Relaxed structures: YPt2Ga2

Biaxial strain was applied to YPt2Ga2 in the (110) plane. Positive strain is tensile. The atoms and the rest of the lattice relaxed, so that the only stress is the imposed one.

YPt2Ga2 (I4/mmm), -1.5% biaxial strain in the (110) plane, relaxed in PBE (GPAW):
{"group": "Fmmm", "cell": {"a": 5.774, "b": 6.046, "c": 10.603}, "sites": [["Ga", "8i", 0, 0, 0.3832], ["Pt", "8f", 0.25, 0.25, 0.25], ["Y", "4a", 0, 0, 0]]}

YPt2Ga2 (I4/mmm), -3% biaxial strain in the (110) plane, relaxed in PBE (GPAW):
{"group": "Fmmm", "cell": {"a": 5.686, "b": 6.26, "c": 10.442}, "sites": [["Ga", "8i", 0, 0, 0.3809], ["Pt", "8f", 0.25, 0.25, 0.25], ["Y", "4a", 0, 0, 0]]}

YPt2Ga2 (I4/mmm), -4.5% biaxial strain in the (110) plane, relaxed in PBE (GPAW):
{"group": "Fmmm", "cell": {"a": 5.598, "b": 6.51, "c": 10.28}, "sites": [["Ga", "8i", 0, 0, 0.3775], ["Pt", "8f", 0.25, 0.25, 0.25], ["Y", "4a", 0, 0, 0]]}

YPt2Ga2 (I4/mmm), -4.5% biaxial strain in the (110) plane, other dimensions held, relaxed in PBE (GPAW):
{"group": "Fmmm", "cell": {"a": 5.598, "b": 5.862, "c": 10.28}, "sites": [["Ga", "8i", 0, 0, 0.3864], ["Pt", "8f", 0.25, 0.25, 0.25], ["Y", "4a", 0, 0, 0]]}
